Crystal record: Ca2YGa6 (P6/mmm)

The starting structure is a calculated one from the Alexandria database (agm005600407). Relaxed with PBEsol (our DFT code) in place of PBEsol (GPAW), this cell has proportions that differ by 5%, so its geometry is uncertain.

Method
GPAW relaxed the cell in PBEsol, with GPAW's PBE PAW data sets, plane waves to 500 eV, Gaussian smearing of 0.1 eV. That geometry also served for the hybrid HSE06 (our DFT code) and the hybrid HSE12s (our DFT code).

Computing times, on virtual CPUs of a shared AMD EPYC server
Method | k-points | One run
PBEsol (GPAW) | 5×5×8 | not given
r2SCAN (VASP) | 5×5×8 | not given
HSE06 (our DFT code) | 5×5×8 | 52 s on 6 CPUs
HSE12s (our DFT code) | 5×5×8 | 45 s on 6 CPUs
One run is the wall time to compute the 9-atom cell from scratch, at fixed geometry with those k-points, plus any analysis of its bands, orbitals and charges, which differs between methods.

PBEsol: This metal's shear constants change too much with the k-mesh or smearing to give. HSE06 tends to make a metal's bands too wide and its moments too large, so a GGA is often nearer to measurement. HSE12s tends to make a metal's bands too wide and its moments too large, so a GGA is often nearer to measurement. HSE12s is a refit of the screened hybrid HSE06, with more exact exchange of half the range. The density of states is a broadened average over interpolated bands, and can be 20% or more from the value at the Fermi level itself.

Structure
The crystal is hexagonal (P6/mmm). Its primitive cell in extended XYZ format, in Å:
9
Lattice="7.5308 0 0 -3.7654 6.5219 0 0 0 3.8003" pbc="T T T"
Ca 0 4.348 0
Ca 3.765 2.174 0
Ga 2.499 0 1.9
Ga 5.032 0 1.9
Ga 1.249 2.164 1.9
Ga 2.516 4.358 1.9
Ga -1.249 2.164 1.9
Ga -2.516 4.358 1.9
Y 0 0 0

Properties
Property | Method and value
Formation energy (eV/atom) | PBEsol gives −0.550
Volume per atom (Å³) | PBEsol gives 20.74
Bulk modulus (GPa) | PBEsol gives 49
Density of states at E_F (states/eV per atom) | PBEsol gives 0.43, HSE06 gives 0.34, HSE12s gives 0.35

It has no band gap in PBEsol, and the states at the Fermi level are mainly Ga p and Y d. It has none in HSE06 or HSE12s either. In our DFT code, PBEsol gives a density of states at E_F of 0.50 states/eV per atom. With 7×7×11 k-points in place of 5×5×8, PBEsol gives a density of states at E_F of 0.47 states/eV per atom. r2SCAN in our DFT code has no result, as it relaxes the parent to another structure. The machine-learned potential PET-MAD-S 1.6 has no result, as it relaxes the parent to another structure.

Stability
At 0 K, PBEsol finds no imaginary vibration at the zone centre.